Relaxed structures: TeO2

Biaxial strain was applied to TeO2 in the (100) plane. Positive strain is tensile. The atoms and the rest of the lattice relaxed, so that the only stress is the imposed one.

TeO2 (C2), relaxed in r2SCAN (doubtful: two programs disagree under PBEsol):
{"group": "C2", "cell": {"a": 7.679, "b": 4.66, "c": 5.362, "beta": 95.52}, "sites": [["O", "2a", 0, 0.7956, 0], ["O", "2b", 0, 0.8007, 0.5], ["O", "4c", 0.1958, 0.2195, 0.6873], ["Te", "4c", 0.1366, 0.0053, 0.2727]]}

TeO2 (C2), relaxed in r2SCAN+SOC:
{"group": "C2", "cell": {"a": 7.699, "b": 4.654, "c": 5.363, "beta": 95.5}, "sites": [["O", "2a", 0, 0.7954, 0], ["O", "2b", 0, 0.8008, 0.5], ["O", "4c", 0.1964, 0.2194, 0.688], ["Te", "4c", 0.1363, 0.0054, 0.2725]]}

TeO2 (C2), -3% biaxial strain in the (100) plane, relaxed in r2SCAN:
{"group": "C2", "cell": {"a": 7.997, "b": 4.519, "c": 5.201, "beta": 95.02}, "sites": [["O", "2a", 0, 0.7895, 0], ["O", "2b", 0, 0.8025, 0.5], ["O", "4c", 0.2032, 0.2166, 0.6932], ["Te", "4c", 0.1351, 0.0102, 0.2698]]}

TeO2 (C2), -3% biaxial strain in the (100) plane, relaxed in PBEsol (doubtful: it relaxed to a cell whose proportions differ from the given one's by over 8%):
{"group": "C2", "cell": {"a": 7.339, "b": 4.613, "c": 5.206, "beta": 94.25}, "sites": [["O", "2a", 0, 0.789, 0], ["O", "2b", 0, 0.7895, 0.5], ["O", "4c", 0.1816, 0.2177, 0.6883], ["Te", "4c", 0.142, 0.016, 0.2703]]}

TeO2 (C2), -3% biaxial strain in the (100) plane, relaxed in r2SCAN+SOC:
{"group": "C2", "cell": {"a": 8.008, "b": 4.516, "c": 5.202, "beta": 94.95}, "sites": [["O", "2a", 0, 0.7896, 0], ["O", "2b", 0, 0.8026, 0.5], ["O", "4c", 0.2036, 0.2166, 0.6943], ["Te", "4c", 0.1351, 0.0102, 0.2694]]}

TeO2 (C2), -1.5% biaxial strain in the (100) plane, relaxed in r2SCAN:
{"group": "C2", "cell": {"a": 7.827, "b": 4.589, "c": 5.281, "beta": 95.27}, "sites": [["O", "2a", 0, 0.7922, 0], ["O", "2b", 0, 0.8013, 0.5], ["O", "4c", 0.1992, 0.2183, 0.6899], ["Te", "4c", 0.1359, 0.0078, 0.2713]]}

TeO2 (C2), -1.5% biaxial strain in the (100) plane, relaxed in PBEsol (doubtful: it relaxed to a cell whose proportions differ from the given one's by over 8%):
{"group": "C2", "cell": {"a": 7.224, "b": 4.685, "c": 5.287, "beta": 94.63}, "sites": [["O", "2a", 0, 0.7932, 0], ["O", "2b", 0, 0.7897, 0.5], ["O", "4c", 0.1791, 0.2178, 0.6842], ["Te", "4c", 0.1427, 0.0137, 0.2725]]}

TeO2 (C2), -1.5% biaxial strain in the (100) plane, relaxed in r2SCAN+SOC:
{"group": "C2", "cell": {"a": 7.84, "b": 4.586, "c": 5.282, "beta": 95.21}, "sites": [["O", "2a", 0, 0.7923, 0], ["O", "2b", 0, 0.8014, 0.5], ["O", "4c", 0.1996, 0.2182, 0.6909], ["Te", "4c", 0.1358, 0.0078, 0.271]]}

TeO2 (C2), +1.5% biaxial strain in the (100) plane, relaxed in r2SCAN:
{"group": "C2", "cell": {"a": 7.561, "b": 4.729, "c": 5.443, "beta": 95.82}, "sites": [["O", "2a", 0, 0.7991, 0], ["O", "2b", 0, 0.8006, 0.5], ["O", "4c", 0.1933, 0.2202, 0.6851], ["Te", "4c", 0.137, 0.0028, 0.2742]]}

TeO2 (C2), +1.5% biaxial strain in the (100) plane, relaxed in PBEsol (doubtful: it relaxed to a cell whose proportions differ from the given one's by over 8%):
{"group": "C2", "cell": {"a": 7.07, "b": 4.827, "c": 5.448, "beta": 95.5}, "sites": [["O", "2a", 0, 0.8025, 0], ["O", "2b", 0, 0.7916, 0.5], ["O", "4c", 0.1769, 0.2176, 0.6788], ["Te", "4c", 0.1433, 0.0082, 0.2767]]}

TeO2 (C2), +1.5% biaxial strain in the (100) plane, relaxed in r2SCAN+SOC:
{"group": "C2", "cell": {"a": 7.575, "b": 4.726, "c": 5.443, "beta": 95.77}, "sites": [["O", "2a", 0, 0.7991, 0], ["O", "2b", 0, 0.8008, 0.5], ["O", "4c", 0.1938, 0.2202, 0.6861], ["Te", "4c", 0.1369, 0.0027, 0.2738]]}

TeO2 (C2), +3% biaxial strain in the (100) plane, relaxed in r2SCAN (doubtful: two programs disagree under PBEsol):
{"group": "C2", "cell": {"a": 7.46, "b": 4.798, "c": 5.523, "beta": 96.09}, "sites": [["O", "2a", 0, 0.8032, 0], ["O", "2b", 0, 0.8009, 0.5], ["O", "4c", 0.1914, 0.2207, 0.684], ["Te", "4c", 0.1373, 0.0001, 0.2754]]}

TeO2 (C2), +3% biaxial strain in the (100) plane, relaxed in PBEsol (doubtful: two programs disagree under PBEsol):
{"group": "C2", "cell": {"a": 7.015, "b": 4.899, "c": 5.528, "beta": 95.95}, "sites": [["O", "2a", 0, 0.8074, 0], ["O", "2b", 0, 0.793, 0.5], ["O", "4c", 0.1766, 0.2175, 0.6771], ["Te", "4c", 0.1435, 0.0052, 0.2786]]}

TeO2 (C2), +3% biaxial strain in the (100) plane, relaxed in r2SCAN+SOC:
{"group": "C2", "cell": {"a": 7.474, "b": 4.795, "c": 5.524, "beta": 96.04}, "sites": [["O", "2a", 0, 0.803, 0], ["O", "2b", 0, 0.8012, 0.5], ["O", "4c", 0.1919, 0.2208, 0.6849], ["Te", "4c", 0.1372, 0, 0.275]]}

TeO2 (C2), +3% biaxial strain in the (100) plane, other dimensions held, relaxed in r2SCAN:
{"group": "C2", "cell": {"a": 7.683, "b": 4.798, "c": 5.524, "beta": 95.69}, "sites": [["O", "2a", 0, 0.8051, 0], ["O", "2b", 0, 0.8043, 0.5], ["O", "4c", 0.198, 0.2206, 0.6884], ["Te", "4c", 0.1356, 0.9976, 0.274]]}

TeO2 (C2), +3% biaxial strain in the (100) plane, other dimensions held, relaxed in PBEsol (doubtful: it relaxed to a cell whose proportions differ from the given one's by over 8%):
{"group": "C2", "cell": {"a": 7.141, "b": 4.899, "c": 5.529, "beta": 95.21}, "sites": [["O", "2a", 0, 0.8079, 0], ["O", "2b", 0, 0.7949, 0.5], ["O", "4c", 0.1794, 0.219, 0.681], ["Te", "4c", 0.1429, 0.0025, 0.2767]]}

TeO2 (C2), +3% biaxial strain in the (100) plane, other dimensions held, relaxed in r2SCAN+SOC:
{"group": "C2", "cell": {"a": 7.695, "b": 4.795, "c": 5.525, "beta": 95.63}, "sites": [["O", "2a", 0, 0.805, 0], ["O", "2b", 0, 0.8044, 0.5], ["O", "4c", 0.1985, 0.2206, 0.6895], ["Te", "4c", 0.1355, 0.9976, 0.2736]]}
